Relaxed structures: Zr4InN3

One point defect at a time was put into Zr4InN3: N vacancy (site 1 of 2); Zr vacancy (3-fold site); In interstitial. The perfect cell has 48 atoms. Its lattice was held, and the atoms relaxed.

Zr4InN3 (P63/mmc), relaxed in r2SCAN+SOC:
{"group": "P6_3/mmc", "cell": {"a": 3.26, "c": 25.579}, "sites": [["In", "2c", "1/3", "2/3", 0.25], ["N", "2a", 0, 0, 0], ["N", "4f", "1/3", "2/3", 0.6027], ["Zr", "4e", 0, 0, 0.1526], ["Zr", "4f", "1/3", "2/3", 0.0533]]}

A neutral N vacancy (site 1 of 2) in Zr4InN3 (P63/mmc), 48-atom cell, relaxed in r2SCAN:
{"group": "P-31m", "cell": {"a": 5.646, "c": 25.587}, "sites": [["In", "6k", 0, 0.3312, 0.25], ["N", "1b", 0, 0, 0.5], ["N", "2c", "1/3", "2/3", 0], ["N", "2d", "1/3", "2/3", 0.5], ["N", "6k", 0, 0.3335, 0.6027], ["N", "6k", 0, 0.3346, 0.8964], ["Zr", "2e", 0, 0, 0.1516], ["Zr", "2e", 0, 0, 0.3477], ["Zr", "4h", "1/3", "2/3", 0.1532], ["Zr", "4h", "1/3", "2/3", 0.3473], ["Zr", "6k", 0, 0.3336, 0.4468], ["Zr", "6k", 0, 0.3445, 0.0531]]}

A neutral N vacancy (site 1 of 2) in Zr4InN3 (P63/mmc), 48-atom cell, relaxed in PBEsol:
{"group": "P-31m", "cell": {"a": 5.603, "c": 25.368}, "sites": [["In", "6k", 0, 0.3311, 0.2501], ["N", "1b", 0, 0, 0.5], ["N", "2c", "1/3", "2/3", 0], ["N", "2d", "1/3", "2/3", 0.5], ["N", "6k", 0, 0.3335, 0.6035], ["N", "6k", 0, 0.3343, 0.896], ["Zr", "2e", 0, 0, 0.1514], ["Zr", "2e", 0, 0, 0.3478], ["Zr", "4h", "1/3", "2/3", 0.1532], ["Zr", "4h", "1/3", "2/3", 0.3475], ["Zr", "6k", 0, 0.3335, 0.447], ["Zr", "6k", 0, 0.3454, 0.0532]]}

A neutral N vacancy (site 1 of 2) in Zr4InN3 (P63/mmc), 48-atom cell, relaxed in r2SCAN+SOC:
{"group": "P-31m", "cell": {"a": 5.646, "c": 25.579}, "sites": [["In", "6k", 0, 0.3311, 0.25], ["N", "1b", 0, 0, 0.5], ["N", "2c", "1/3", "2/3", 0], ["N", "2d", "1/3", "2/3", 0.5], ["N", "6k", 0, 0.3335, 0.6028], ["N", "6k", 0, 0.3346, 0.8964], ["Zr", "2e", 0, 0, 0.1516], ["Zr", "2e", 0, 0, 0.3476], ["Zr", "4h", "1/3", "2/3", 0.1532], ["Zr", "4h", "1/3", "2/3", 0.3473], ["Zr", "6k", 0, 0.3336, 0.4468], ["Zr", "6k", 0, 0.3445, 0.0531]]}

A neutral Zr vacancy (3-fold site) in Zr4InN3 (P63/mmc), 48-atom cell, relaxed in r2SCAN:
{"group": "P31m", "cell": {"a": 5.646, "c": 25.587}, "sites": [["In", "3c", 0, 0.3339, 0.2498], ["In", "3c", 0, 0.6668, 0.7518], ["N", "1a", 0, 0, 0.0015], ["N", "1a", 0, 0, 0.5002], ["N", "2b", "1/3", "2/3", 0.5001], ["N", "2b", "1/3", "2/3", 0.9996], ["N", "3c", 0, 0.3334, 0.6032], ["N", "3c", 0, 0.3495, 0.8969], ["N", "3c", 0, 0.6669, 0.1016], ["N", "3c", 0, 0.6669, 0.3973], ["Zr", "1a", 0, 0, 0.1531], ["Zr", "1a", 0, 0, 0.3473], ["Zr", "1a", 0, 0, 0.6535], ["Zr", "2b", "1/3", "2/3", 0.1521], ["Zr", "2b", "1/3", "2/3", 0.3477], ["Zr", "2b", "1/3", "2/3", 0.6521], ["Zr", "2b", "1/3", "2/3", 0.8498], ["Zr", "3c", 0, 0.3313, 0.0516], ["Zr", "3c", 0, 0.333, 0.447], ["Zr", "3c", 0, 0.6673, 0.5534], ["Zr", "3c", 0, 0.6824, 0.9452]]}

A neutral Zr vacancy (3-fold site) in Zr4InN3 (P63/mmc), 48-atom cell, relaxed in PBEsol:
{"group": "P31m", "cell": {"a": 5.603, "c": 25.368}, "sites": [["In", "3c", 0, 0.3337, 0.2498], ["In", "3c", 0, 0.6685, 0.752], ["N", "1a", 0, 0, 0.0012], ["N", "1a", 0, 0, 0.5002], ["N", "2b", "1/3", "2/3", 0.5001], ["N", "2b", "1/3", "2/3", 0.9993], ["N", "3c", 0, 0.3335, 0.6038], ["N", "3c", 0, 0.3473, 0.8964], ["N", "3c", 0, 0.6669, 0.3965], ["N", "3c", 0, 0.6669, 0.1025], ["Zr", "1a", 0, 0, 0.1527], ["Zr", "1a", 0, 0, 0.3476], ["Zr", "1a", 0, 0, 0.6531], ["Zr", "2b", "1/3", "2/3", 0.1517], ["Zr", "2b", "1/3", "2/3", 0.3479], ["Zr", "2b", "1/3", "2/3", 0.6521], ["Zr", "2b", "1/3", "2/3", 0.85], ["Zr", "3c", 0, 0.3317, 0.0515], ["Zr", "3c", 0, 0.3331, 0.4472], ["Zr", "3c", 0, 0.667, 0.5532], ["Zr", "3c", 0, 0.6807, 0.9456]]}

A neutral Zr vacancy (3-fold site) in Zr4InN3 (P63/mmc), 48-atom cell, relaxed in r2SCAN+SOC:
{"group": "P31m", "cell": {"a": 5.646, "c": 25.579}, "sites": [["In", "3c", 0, 0.3339, 0.2498], ["In", "3c", 0, 0.6668, 0.7518], ["N", "1a", 0, 0, 0.0015], ["N", "1a", 0, 0, 0.5002], ["N", "2b", "1/3", "2/3", 0.5001], ["N", "2b", "1/3", "2/3", 0.9996], ["N", "3c", 0, 0.3334, 0.6032], ["N", "3c", 0, 0.3495, 0.8969], ["N", "3c", 0, 0.6668, 0.1017], ["N", "3c", 0, 0.6669, 0.3973], ["Zr", "1a", 0, 0, 0.1532], ["Zr", "1a", 0, 0, 0.3473], ["Zr", "1a", 0, 0, 0.6535], ["Zr", "2b", "1/3", "2/3", 0.1521], ["Zr", "2b", "1/3", "2/3", 0.3477], ["Zr", "2b", "1/3", "2/3", 0.6521], ["Zr", "2b", "1/3", "2/3", 0.8498], ["Zr", "3c", 0, 0.3313, 0.0516], ["Zr", "3c", 0, 0.333, 0.447], ["Zr", "3c", 0, 0.6673, 0.5534], ["Zr", "3c", 0, 0.6824, 0.9453]]}

A neutral In interstitial in Zr4InN3 (P63/mmc), 48-atom cell, relaxed in r2SCAN:
{"group": "P-62m", "cell": {"a": 5.646, "c": 25.587}, "sites": [["In", "1a", 0, 0, 0], ["In", "1b", 0, 0, 0.5], ["In", "2c", "1/3", "2/3", 0], ["In", "3g", 0, 0.4584, 0.5], ["N", "2e", 0, 0, 0.3465], ["N", "4h", "1/3", "2/3", 0.3483], ["N", "6i", 0, 0.3334, 0.1446], ["N", "6i", 0, 0.6667, 0.2466], ["Zr", "2e", 0, 0, 0.194], ["Zr", "4h", "1/3", "2/3", 0.1939], ["Zr", "6i", 0, 0.3331, 0.2992], ["Zr", "6i", 0, 0.6667, 0.0955], ["Zr", "6i", 0, 0.6759, 0.3983]]}

A neutral In interstitial in Zr4InN3 (P63/mmc), 48-atom cell, relaxed in PBEsol:
{"group": "P-62m", "cell": {"a": 5.603, "c": 25.368}, "sites": [["In", "1a", 0, 0, 0], ["In", "1b", 0, 0, 0.5], ["In", "2c", "1/3", "2/3", 0], ["In", "3g", 0, 0.4588, 0.5], ["N", "2e", 0, 0, 0.3472], ["N", "4h", "1/3", "2/3", 0.3491], ["N", "6i", 0, 0.3333, 0.1438], ["N", "6i", 0, 0.6667, 0.2465], ["Zr", "2e", 0, 0, 0.1941], ["Zr", "4h", "1/3", "2/3", 0.194], ["Zr", "6i", 0, 0.3334, 0.2989], ["Zr", "6i", 0, 0.6667, 0.0956], ["Zr", "6i", 0, 0.6752, 0.398]]}

A neutral In interstitial in Zr4InN3 (P63/mmc), 48-atom cell, relaxed in r2SCAN+SOC:
{"group": "P-62m", "cell": {"a": 5.646, "c": 25.579}, "sites": [["In", "1a", 0, 0, 0], ["In", "1b", 0, 0, 0.5], ["In", "2c", "1/3", "2/3", 0], ["In", "3g", 0, 0.4582, 0.5], ["N", "2e", 0, 0, 0.3465], ["N", "4h", "1/3", "2/3", 0.3483], ["N", "6i", 0, 0.3334, 0.1445], ["N", "6i", 0, 0.6667, 0.2466], ["Zr", "2e", 0, 0, 0.194], ["Zr", "4h", "1/3", "2/3", 0.1939], ["Zr", "6i", 0, 0.3331, 0.2992], ["Zr", "6i", 0, 0.6667, 0.0955], ["Zr", "6i", 0, 0.6759, 0.3983]]}
